Relaxed structures: Al3AsSb2

One point defect at a time was put into Al3AsSb2: Al vacancy (next to 2 As and 2 Sb); Sb-on-As antisite; Sb vacancy. The perfect cell has 30 atoms. Its lattice was held, and the atoms relaxed.

A neutral Al vacancy (next to 2 As and 2 Sb) in Al3AsSb2 (Imm2), 30-atom cell, relaxed in LDA (VASP):
29
Lattice="-6.3346 6.3289 -2.9782 6.3346 6.3289 2.9782 8.4462 0 -5.9565" pbc="T T T"
Al 8.441 4.231 -5.876
Al 4.176 4.372 -5.912
Al 4.176 8.286 -5.912
Al 8.441 8.427 -5.876
Sb 8.446 1.777 -4.621
Sb 8.446 10.881 -4.621
Sb 4.189 2.081 -4.511
As 0.003 6.329 -4.474
As 8.414 6.329 -4.496
Sb 4.189 10.577 -4.511
As 4.232 6.329 -4.426
As -4.324 6.329 -4.264
Al -2.119 6.329 -3.172
Al 10.561 6.329 -3.213
Al 2.104 6.329 -3.115
Al 6.354 6.329 -3.101
Al 6.37 1.981 -2.963
Al 6.37 10.677 -2.963
Al 2.138 1.902 -2.822
Al 2.138 10.756 -2.822
Sb -2.122 4.227 -1.511
Sb 2.12 4.217 -1.495
Sb 6.362 4.225 -1.476
Sb -2.122 8.431 -1.511
Sb 2.12 8.44 -1.495
Sb 6.362 8.433 -1.476
Al 4.229 4.409 0.139
Al 4.229 8.248 0.139
As 4.325 6.329 1.659

A neutral Sb-on-As antisite in Al3AsSb2 (Imm2), 30-atom cell, relaxed in LDA (VASP):
30
Lattice="-6.3346 6.3289 -2.9782 6.3346 6.3289 2.9782 8.4462 0 -5.9565" pbc="T T T"
Al 4.232 4.322 -5.866
Al 8.442 4.343 -5.875
Al 4.232 8.336 -5.866
Al 8.442 8.315 -5.875
Sb 8.477 2.105 -4.463
As -4.165 6.329 -4.465
As 4.202 6.329 -4.462
Sb 8.477 10.553 -4.463
Sb 4.212 2.1 -4.433
As 0.022 6.329 -4.446
As 8.387 6.329 -4.445
Sb 4.212 10.558 -4.433
Al -6.188 6.329 -3.056
Al -2.08 6.329 -3.12
Al 2.116 6.329 -3.118
Al 6.287 6.329 -3.131
Al 10.424 6.329 -3.04
Al 2.084 1.994 -2.905
Al 6.357 1.967 -2.92
Al 2.084 10.663 -2.905
Al 6.357 10.691 -2.92
Sb 2.077 4.23 -1.514
Sb 6.348 4.221 -1.544
Sb -2.111 4.266 -1.489
Sb -2.111 8.392 -1.489
Sb 2.077 8.428 -1.514
Sb 6.348 8.436 -1.544
Al 4.223 4.221 -0.014
Al 4.223 8.436 -0.014
Sb 4.225 6.329 1.516

A neutral Sb vacancy in Al3AsSb2 (Imm2), 30-atom cell, relaxed in LDA (VASP):
29
Lattice="-6.3346 6.3289 -2.9782 6.3346 6.3289 2.9782 8.4462 0 -5.9565" pbc="T T T"
Al 8.472 4.253 -5.873
Al 4.068 8.308 -5.902
Al 8.448 8.344 -5.92
Al 4.235 4.173 -5.767
As 8.455 6.332 -4.488
As -0.073 6.369 -4.477
Sb 8.504 10.569 -4.456
Sb 8.118 2.087 -4.358
As 4.221 6.296 -4.447
Sb 4.227 10.604 -4.448
Al 10.565 6.295 -3.191
Al -2.152 6.292 -3.101
Al 2.079 6.352 -3.147
Al 6.347 6.362 -3.096
Al 2.768 1.997 -2.993
Al 5.645 1.996 -2.983
Al 2.071 10.669 -2.913
Al 6.377 10.661 -2.875
Sb 2.127 4.207 -1.555
As 2.126 0.049 -1.521
Sb 6.27 4.213 -1.535
Sb -2.197 8.433 -1.499
Sb 2.196 8.426 -1.493
Sb -2.118 4.208 -1.443
Sb 6.68 8.426 -1.44
Al 0.043 0.068 -0.108
Al 4.408 8.348 0.036
Al 4.187 4.389 0.083
As 4.261 6.389 1.529
